Crystal record: SrCaInN (Cmcm)

The starting structure is a calculated one, made by putting other elements into a structure from the Materials Project or the Crystallography Open Database and relaxing it with the learned potential PET-OMat.

The geometry is from r2SCAN (our DFT code, 500 eV cutoff) under symmetry constraints. Single-point runs followed with the hybrid HSE06 (our DFT code). Values from PBEsol (our DFT code) follow a separate relaxation.

Computing times, on virtual CPUs of a shared AMD EPYC server
Method | k-points | One run
r2SCAN (our DFT code) | 11×8×11 | 98 s on 2 CPUs
r2SCAN (VASP) | 11×8×11 | not given
PBEsol (our DFT code) | 11×8×11 | 2.1 min on 1 CPU
MS-PBEl (VASP) | 11×8×11 | not given
r2SCAN+SOC (our DFT code) | 11×8×11 | 1.9 min on 4 CPUs
HSE06 (our DFT code) | 10×8×10 | 57 s on 16 CPUs
One run is the wall time to compute the 8-atom cell from scratch, at fixed geometry with those k-points, plus any analysis of its bands, orbitals and charges, which differs between methods.

HSE06 tends to make a metal's bands too wide and its moments too large, so a GGA is often nearer to measurement. The density of states is a broadened average over interpolated bands, and can be 20% or more from the value at the Fermi level itself.

The crystal is orthorhombic (Cmcm). Its primitive cell in extended XYZ format, in Å:
8
Lattice="3.6488 0 0 0 0 4.9658 1.8244 -10.7744 0" pbc="T T T"
N 3.649 -6.396 3.724
N 1.824 -4.379 1.241
Ca 1.824 -4.813 3.724
Ca 3.649 -5.961 1.241
Sr 1.824 -8.153 3.724
Sr 3.649 -2.621 1.241
In 1.824 -0.752 3.724
In 3.649 -10.022 1.241

Property | Method and value
Formation energy (eV/atom) | r2SCAN gives −0.769, PBEsol gives −0.689
Volume per atom (Å³) | r2SCAN gives 24.40, PBEsol gives 23.57
Bulk modulus (GPa) | PBEsol gives 42
Density of states at E_F (states/eV per atom) | r2SCAN gives 0.30, HSE06 gives 0.23, PBEsol gives 0.34
Shear modulus (GPa) | PBEsol gives 28
Debye temperature from elasticity (K) | PBEsol gives 286

It has no band gap in r2SCAN. It has none in HSE06 either.

At 0 K, PBEsol finds no imaginary vibration at the zone centre, though the machine-learned potential PET-MAD-S 1.6 finds a vibration that is very soft or unstable.